Tetragonal Ba2CrNbS4O2 from first principles

Ba2CrNbS4O2 was derived from Ba2CrNbO6 (Fm-3m) by replacing 66.7% of the O by S in an ordered pattern.

The geometry is from r2SCAN (our DFT code, 500 eV cutoff) under symmetry constraints. Values from the hybrid HSE06 (our DFT code), PBEsol (our DFT code) and the machine-learned potential MACE-MPA-0 follow a separate relaxation.

Computing times, on virtual CPUs of a shared AMD EPYC server
Method | k-points | One run
r2SCAN (our DFT code) | 7×7×7 | 2.5 min on 1 CPU
PBEsol (our DFT code) | 7×7×7 | 1.7 min on 1 CPU
r2SCAN+SOC (VASP) | 7×7×7 | not given
MS1 (VASP) | 7×7×7 | not given
LAK (VASP) | 7×7×7 | not given
HISS (our DFT code) | 7×7×7 | 86 s on 16 CPUs
HSE06 (our DFT code) | 7×7×7 | 40 s on 16 CPUs
MACE-MPA-0 | n/a | under 1 s on 1 CPU
PBEsol+DMFT (w2dynamics) | 6×6×6 | not given
One run is the wall time to compute the 10-atom cell from scratch, at fixed geometry with those k-points, plus any analysis of its bands, orbitals and charges, which differs between methods. DMFT's k-points and times are for primitive cells, which can have fewer atoms, and one run covers its bands and all the iterations of its loop.

The cell's proportions changed by 26% as it relaxed. The formation energy's elemental references include the S8 molecule. The density of states is a broadened average over interpolated bands, and can be 20% or more from the value at the Fermi level itself. Bulk Ba2CrNbS4O2 was computed with parallel spins. At its relaxed geometry under PBEsol, the lower of two antiparallel starts ends about 30 meV per magnetic atom lower, so the moment, gap and stability given are not the ground state's.

{"space_group": "I4/mmm (No. 139)", "abc_angstrom": [7.031, 7.031, 7.869], "angles": [90, 90, 90], "sites": [["O", "4e", 0, 0, 0.2562], ["S", "8h", 0.2466, 0.2466, 0], ["Cr", "2a", 0, 0, 0], ["Nb", "2b", 0, 0, 0.5], ["Ba", "4d", 0, 0.5, 0.25]]}

Property | r2SCAN | HSE06 | PBEsol | MACE-MPA-0
Band gap (eV) | 0.29 | 1.15 | 0.00 | n/a
Formation energy (eV/atom) | −2.042 | −1.914 | −1.805 | n/a
Spin moment per atom (μB) | 0.30 | 0.30 | 0.28 | n/a
Volume per atom (Å³) | 19.45 | 19.29 | 18.59 | 20.37
Density of states within 0.4 eV of E_F (states/eV per atom) | n/a | n/a | 0.22 | n/a

The r2SCAN gap is so narrow that the bands may be crossed or inverted. The hybrid HISS in our DFT code disagrees on the band gap, giving 1.54 eV. Dynamical mean-field theory (PBEsol+DMFT in w2dynamics; U = 5.7 eV and J = 0.7 eV on Cr d; U = 3.1 eV and J = 0.48 eV on Nb d; a static U of 8 eV on O p and 3 eV on S p) describes the paramagnet at 600 K. Such results depend on U and J, and a gap is typically 0.6 eV off. The paramagnet is an insulator, whose states are 43% Cr and Nb d just below the gap and 70% just above. It has a gap of about 1.0 eV and unscreened d moments of up to 3.0 μB.

At 0 K, r2SCAN finds it unstable in this magnetic order.